Monoclinic Eu2SiS4 from first principles

The starting structure is Materials Project mp-22504.

Method
VASP relaxed the atoms and the lattice in PBE+U, with PBE PAW potentials (Si, S, Eu), a 520 eV cutoff, Gaussian smearing of 0.05 eV, U = 6 eV on Eu f and 4×4×3 k-points along the computed cell's own vectors. The spins are collinear and spin–orbit coupling is left out, so no moment has an orbital part. An atom's moment is the part within a sphere round it, so the atoms' moments needn't add up to the cell's. In a test, a search of spin orders like the one below ended with antiparallel spins for three in four known antiferromagnets, and with parallel ones for seven in eight ferromagnets.

Computing times, on virtual CPUs of a shared server
Method | k-points | Work | Runs | Total CPU time
PBE+U (VASP) | 4×4×3 | 1 cell of 14 atoms, relaxed | 6 | 14 h
A total includes any relaxation, mostly from another method's geometry, and further runs for band edges, spin states, other properties or references, whose cells and meshes can differ.

The PBE+U formation energy is against the pure elements, each relaxed by the same method. It includes the fitted corrections of Wang et al. (2021) that the Materials Project uses: −0.503 eV for each S. In a test on known compounds, such values lay typically 0.05 eV per atom from measured enthalpies, and over 0.18 in one case of ten. It doesn't show whether the crystal is stable against other compounds.

Results
Net spin moment of the 14-atom cell: PBE+U gives 28.00 μB
Formation energy: PBE+U gives −1.837 eV/atom
Volume: PBE+U gives 24.56 Å³ per atom

In PBE+U the state given has parallel spins, and a gap at the computed k-points. Its spins started with sizes of 7 μB on Eu. The crystal was first relaxed from a start with parallel spins, and two other patterns of signs were then tried at that geometry. The first state is the one given. The nearest other had antiparallel spins that cancel, and lay within 1 meV per atom of Eu of it, above or below. So small a difference leaves the true order open. The relaxation kept the symmetry of the atoms and their starting spins. Any distortions of under 0.02 Å were then averaged out.

Structure
The crystal is monoclinic (P21/m). Its 14-atom cell in JSON:
{"lattice_angstrom": [[6.6119, 0.0, -0.0016], [0.0, 6.6541, 0.0], [-2.5472, 0.0, 7.8169]], "species": ["Si", "Si", "S", "S", "S", "S", "S", "S", "S", "S", "Eu", "Eu", "Eu", "Eu"], "fractional": [[0.2238, 0.25, 0.2983], [0.7762, 0.75, 0.7017], [0.9896, 0.501, 0.7616], [0.0104, 0.001, 0.2384], [0.0104, 0.499, 0.2384], [0.9896, 0.999, 0.7616], [0.4185, 0.25, 0.1337], [0.5815, 0.75, 0.8663], [0.3902, 0.25, 0.5651], [0.6098, 0.75, 0.4349], [0.218, 0.75, 0.5492], [0.782, 0.25, 0.4508], [0.2705, 0.75, 0.0687], [0.7295, 0.25, 0.9313]]}

Spin moments in μB, in the same order of atoms:
PBE+U: 0.00 0.00 −0.03 −0.03 −0.03 −0.03 −0.02 −0.02 −0.02 −0.02 6.73 6.73 6.74 6.74